Relaxed structures from a DFT study of As on C's site in SiC (F-43m)

They can include metastable forms, forms that only their symmetry keeps from distorting, and reference structures, such as a clean host or a free molecule. Many lattices were held, and may come from another functional.

A supercell with the defect (1 As, 31 C and 32 Si atoms, charge +1), relaxed in r2SCAN:
64
Lattice="0 8.7081 0 -8.7081 0 0 0 0 8.7081" pbc="T T T"
As -7.62 1.088 1.089
C -3.266 1.088 1.089
C -5.401 3.307 1.09
C -1.132 3.307 1.089
C -7.621 5.442 1.089
C -3.266 5.442 1.089
C -5.401 7.576 1.089
C -1.132 7.576 1.09
Si -4.341 2.18 2.178
Si -6.528 4.367 2.178
Si -2.202 4.381 2.181
Si -4.327 6.506 2.181
Si -0.001 6.52 2.178
Si -2.189 8.707 2.178
Si -0.172 2.351 2.349
Si -6.358 8.536 2.349
C -5.401 1.088 3.309
C -1.132 1.087 3.309
C -7.62 3.307 3.309
C -3.268 3.269 3.271
C -5.439 5.44 3.271
C -1.094 5.444 3.271
C -7.621 7.576 3.309
C -3.264 7.614 3.271
Si -6.528 2.18 4.366
Si -2.202 2.183 4.379
Si -4.351 4.357 4.355
Si -0.004 4.381 4.379
Si -6.526 6.506 4.379
Si -2.178 6.53 4.355
Si -4.327 8.704 4.379
Si -0.001 8.707 4.366
C -7.621 1.088 5.443
C -3.266 1.088 5.443
C -5.439 3.269 5.441
C -1.094 3.269 5.445
C -7.621 5.442 5.443
C -3.266 5.442 5.443
C -5.439 7.614 5.445
C -1.094 7.614 5.441
Si -4.327 2.183 6.504
Si -0.001 2.18 6.518
Si -6.526 4.381 6.504
Si -2.178 4.357 6.528
Si -4.351 6.53 6.528
Si -0.004 6.506 6.504
Si -6.528 8.707 6.518
Si -2.202 8.704 6.504
C -5.401 1.087 7.578
C -1.132 1.088 7.578
C -7.621 3.307 7.578
C -3.264 3.269 7.616
C -5.439 5.444 7.616
C -1.094 5.44 7.616
C -7.62 7.576 7.578
C -3.268 7.614 7.616
Si -6.358 2.351 8.535
Si -0.172 8.536 8.535
Si -2.189 2.18 8.705
Si -4.327 4.381 8.703
Si -0.001 4.367 8.705
Si -6.528 6.52 8.705
Si -2.202 6.506 8.703
Si -4.341 8.707 8.705

A supercell with the defect (1 As, 107 C and 108 Si atoms, charge +1), relaxed in r2SCAN:
216
Lattice="0 13.0622 0 -13.0622 0 0 0 0 13.0622" pbc="T T T"
As -11.973 1.089 1.088
C -7.615 1.088 1.089
C -3.271 1.088 1.089
C -9.748 3.314 1.088
C -5.443 3.268 1.089
C -1.137 3.314 1.09
C -11.974 5.447 1.089
C -7.601 5.462 1.091
C -3.285 5.461 1.086
C -9.794 7.62 1.089
C -5.443 7.62 1.089
C -1.091 7.62 1.089
C -11.974 9.792 1.089
C -7.601 9.778 1.086
C -3.285 9.777 1.091
C -9.748 11.925 1.09
C -1.137 11.925 1.088
C -5.443 11.971 1.089
Si -8.688 2.179 2.179
Si -4.359 2.181 2.181
Si -10.883 4.374 2.179
Si -6.526 4.36 2.18
Si -2.217 4.394 2.183
Si -8.702 6.537 2.18
Si -4.363 6.54 2.18
Si -0.003 6.536 2.18
Si -10.882 8.703 2.181
Si -6.522 8.699 2.18
Si -2.183 8.703 2.18
Si -8.668 10.845 2.183
Si -4.36 10.879 2.18
Si -0.002 10.865 2.179
Si -6.526 13.059 2.18
Si -2.197 13.06 2.179
Si -0.178 2.355 2.355
Si -10.707 12.884 2.355
C -9.748 1.088 3.314
C -5.443 1.088 3.268
C -1.137 1.089 3.314
C -11.975 3.314 3.314
C -7.615 3.269 3.269
C -3.275 3.272 3.273
C -9.793 5.447 3.269
C -5.443 5.446 3.269
C -1.095 5.452 3.272
C -11.974 7.62 3.268
C -7.616 7.619 3.269
C -3.27 7.62 3.269
C -9.79 9.787 3.273
C -5.442 9.792 3.269
C -1.092 9.792 3.269
C -11.973 11.925 3.314
C -7.61 11.967 3.272
C -3.27 11.97 3.269
Si -10.883 2.179 4.374
Si -6.526 2.18 4.36
Si -2.217 2.183 4.394
Si -8.705 4.357 4.357
Si -4.361 4.362 4.361
Si -0.006 4.394 4.394
Si -10.882 6.537 4.36
Si -6.53 6.532 4.358
Si -2.184 6.538 4.361
Si -8.701 8.701 4.361
Si -4.355 8.707 4.358
Si -0.003 8.703 4.36
Si -10.879 10.845 4.394
Si -6.524 10.878 4.361
Si -2.18 10.882 4.357
Si -8.668 13.056 4.394
Si -4.36 13.06 4.36
Si -0.002 13.06 4.374
C -11.974 1.088 5.448
C -9.793 3.269 5.447
C -5.443 3.269 5.447
C -7.618 5.444 5.444
C -3.269 5.446 5.446
C -9.793 7.619 5.447
C -5.443 7.619 5.445
C -1.092 7.62 5.447
C -7.617 9.793 5.446
C -3.267 9.795 5.444
C -5.442 11.97 5.447
C -1.092 11.97 5.447
C -7.601 1.091 5.462
C -3.285 1.086 5.462
C -1.095 3.272 5.452
C -11.971 5.461 5.462
C -11.976 9.777 5.462
C -9.79 11.967 5.452
Si -8.702 2.18 6.536
Si -4.363 2.18 6.54
Si -0.003 2.181 6.536
Si -10.882 4.36 6.536
Si -6.53 4.358 6.532
Si -2.184 4.362 6.538
Si -8.704 6.532 6.532
Si -4.356 6.533 6.533
Si -0.003 6.54 6.54
Si -10.882 8.699 6.54
Si -6.529 8.706 6.533
Si -2.181 8.707 6.532
Si -8.701 10.878 6.538
Si -4.355 10.881 6.532
Si -0.003 10.879 6.537
Si -10.882 13.059 6.536
Si -6.522 13.06 6.54
Si -2.183 13.06 6.537
C -9.794 1.088 7.62
C -5.443 1.088 7.62
C -1.091 1.088 7.62
C -11.974 3.268 7.62
C -7.616 3.269 7.619
C -3.27 3.269 7.62
C -9.793 5.447 7.619
C -5.443 5.444 7.62
C -1.092 5.446 7.62
C -11.974 7.62 7.62
C -7.618 7.62 7.62
C -3.268 7.619 7.62
C -9.793 9.793 7.62
C -5.443 9.795 7.62
C -1.092 9.792 7.619
C -11.974 11.971 7.62
C -7.616 11.97 7.62
C -3.27 11.97 7.619
Si -10.882 2.181 8.703
Si -6.522 2.18 8.699
Si -2.183 2.18 8.703
Si -8.7 4.362 8.701
Si -4.355 4.358 8.707
Si -0.003 4.36 8.703
Si -10.882 6.54 8.699
Si -6.529 6.533 8.706
Si -2.181 6.532 8.707
Si -8.704 8.707 8.707
Si -4.356 8.706 8.706
Si -0.003 8.699 8.699
Si -10.882 10.879 8.703
Si -6.53 10.881 8.707
Si -2.184 10.878 8.701
Si -8.702 13.06 8.703
Si -4.363 13.06 8.699
Si -0.003 13.059 8.703
C -11.974 1.088 9.792
C -7.601 1.086 9.778
C -3.285 1.091 9.778
C -9.79 3.272 9.787
C -5.442 3.269 9.793
C -1.092 3.269 9.792
C -7.616 5.446 9.793
C -3.267 5.444 9.795
C -11.976 5.462 9.778
C -9.793 7.62 9.793
C -5.443 7.62 9.795
C -1.092 7.619 9.793
C -11.971 9.778 9.778
C -7.618 9.795 9.795
C -3.269 9.793 9.794
C -9.793 11.97 9.792
C -5.443 11.97 9.793
C -1.095 11.967 9.788
Si -8.668 2.183 10.845
Si -10.879 4.394 10.845
Si -0.006 10.845 10.845
Si -2.217 13.056 10.845
Si -4.359 2.18 10.879
Si -0.002 2.179 10.865
Si -6.524 4.362 10.878
Si -2.18 4.357 10.882
Si -8.7 6.538 10.878
Si -4.355 6.532 10.881
Si -0.003 6.537 10.879
Si -10.882 8.703 10.879
Si -6.53 8.707 10.881
Si -2.184 8.701 10.878
Si -8.705 10.882 10.882
Si -4.361 10.878 10.878
Si -10.883 13.06 10.865
Si -6.526 13.06 10.879
C -9.748 1.089 11.925
C -1.137 1.088 11.925
C -11.973 3.314 11.925
C -11.975 11.925 11.925
C -5.443 1.088 11.971
C -7.61 3.272 11.967
C -3.27 3.269 11.97
C -5.442 5.447 11.97
C -1.092 5.447 11.97
C -9.79 5.452 11.967
C -11.974 7.62 11.971
C -7.616 7.62 11.97
C -3.27 7.619 11.97
C -9.793 9.792 11.97
C -5.443 9.793 11.97
C -1.095 9.787 11.967
C -7.615 11.97 11.97
C -3.275 11.967 11.967
Si -10.706 2.356 12.883
Si -0.178 12.884 12.884
Si -6.526 2.181 13.059
Si -2.197 2.179 13.06
Si -8.668 4.394 13.056
Si -4.359 4.36 13.059
Si -0.002 4.374 13.06
Si -10.882 6.536 13.059
Si -6.522 6.54 13.059
Si -2.183 6.537 13.059
Si -8.702 8.703 13.059
Si -4.363 8.699 13.059
Si -0.003 8.703 13.059
Si -2.217 10.845 13.056
Si -10.883 10.865 13.06
Si -6.526 10.879 13.059
Si -8.688 13.06 13.06
Si -4.359 13.059 13.059

A supercell with the defect (1 As, 31 C and 32 Si atoms, charge +1), relaxed in HSE06 with r2SCAN's correction to the forces for the k-mesh:
64
Lattice="0 8.6873 0 -8.6873 0 0 0 0 8.6873" pbc="T T T"
As -7.603 1.085 1.087
C -3.259 1.085 1.087
C -5.388 3.3 1.088
C -1.13 3.3 1.086
C -7.602 5.429 1.087
C -3.259 5.429 1.087
C -5.387 7.557 1.086
C -1.13 7.558 1.088
Si -2.183 -0.001 2.173
Si -4.331 2.175 2.173
Si -6.513 4.357 2.173
Si -2.197 4.371 2.176
Si -4.316 6.49 2.176
Si -0.001 6.504 2.173
Si -0.173 2.347 2.345
Si -6.34 8.514 2.345
C -5.388 1.086 3.302
C -1.13 1.084 3.302
C -7.601 3.3 3.302
C -3.26 3.261 3.263
C -5.426 5.427 3.263
C -1.091 5.431 3.263
C -7.603 7.558 3.302
C -3.257 7.596 3.263
Si -4.341 4.347 4.345
Si -2.173 6.514 4.345
Si -0.001 -0.001 4.355
Si -6.513 2.175 4.355
Si -2.197 2.178 4.369
Si -0.004 4.371 4.369
Si -6.51 6.49 4.369
Si -4.316 8.684 4.369
C -7.602 1.085 5.431
C -3.259 1.085 5.431
C -5.426 3.261 5.429
C -1.091 3.261 5.432
C -7.602 5.429 5.431
C -3.259 5.429 5.431
C -5.426 7.596 5.432
C -1.091 7.596 5.429
Si -4.317 2.177 6.488
Si -0.001 2.175 6.502
Si -2.173 4.347 6.512
Si -6.51 4.371 6.488
Si -4.341 6.514 6.512
Si -0.004 6.49 6.488
Si -6.513 8.686 6.502
Si -2.197 8.684 6.488
C -5.388 1.084 7.56
C -1.13 1.086 7.559
C -7.604 3.3 7.56
C -3.257 3.261 7.598
C -5.426 5.43 7.598
C -1.091 5.427 7.598
C -7.601 7.557 7.559
C -3.26 7.596 7.598
Si -6.341 2.347 8.512
Si -0.173 8.514 8.512
Si -4.331 -0.001 8.685
Si -2.183 2.175 8.685
Si -4.317 4.371 8.682
Si -0.001 4.357 8.685
Si -6.513 6.504 8.685
Si -2.197 6.49 8.682

A supercell with the defect (1 As, 31 C and 32 Si atoms, charge +1), relaxed in PBEsol with r2SCAN's correction to the forces for the k-mesh:
64
Lattice="0 8.7165 0 -8.7165 0 0 0 0 8.7165" pbc="T T T"
As -7.627 1.089 1.09
C -3.27 1.089 1.091
C -5.405 3.312 1.093
C -1.134 3.312 1.088
C -7.628 5.447 1.091
C -3.27 5.447 1.09
C -5.405 7.582 1.088
C -1.134 7.582 1.093
Si -4.345 2.182 2.18
Si -6.535 4.371 2.18
Si -2.205 4.386 2.183
Si -4.331 6.512 2.183
Si -0.001 6.526 2.18
Si -2.19 8.716 2.18
Si -0.177 2.357 2.356
Si -6.36 8.54 2.356
C -5.405 1.091 3.313
C -1.134 1.086 3.314
C -7.625 3.312 3.313
C -3.271 3.272 3.274
C -5.445 5.445 3.274
C -1.095 5.448 3.274
C -7.631 7.582 3.314
C -3.268 7.622 3.274
Si -6.535 2.182 4.369
Si -2.205 2.185 4.384
Si -4.355 4.362 4.36
Si -0.004 4.386 4.384
Si -6.531 6.512 4.384
Si -2.18 6.536 4.36
Si -4.331 8.713 4.384
Si -0.001 8.716 4.369
C -7.628 1.089 5.449
C -3.27 1.089 5.449
C -5.444 3.272 5.447
C -7.628 5.447 5.449
C -3.27 5.447 5.449
C -1.095 7.622 5.447
C -1.095 3.272 5.45
C -5.445 7.622 5.45
Si -6.535 -0.001 6.525
Si -4.331 2.185 6.51
Si -0.001 2.182 6.525
Si -6.531 4.386 6.51
Si -2.18 4.362 6.534
Si -4.355 6.536 6.534
Si -0.004 6.512 6.51
Si -2.205 8.713 6.51
C -5.405 1.086 7.584
C -1.134 1.091 7.584
C -7.63 3.312 7.584
C -3.268 3.272 7.624
C -5.444 5.449 7.624
C -1.095 5.445 7.624
C -7.625 7.582 7.584
C -3.271 7.622 7.624
Si -6.358 2.358 8.538
Si -0.177 8.54 8.539
Si -4.345 -0.001 8.714
Si -2.19 2.182 8.714
Si -4.331 4.386 8.71
Si -0.001 4.371 8.714
Si -6.535 6.526 8.714
Si -2.205 6.512 8.711
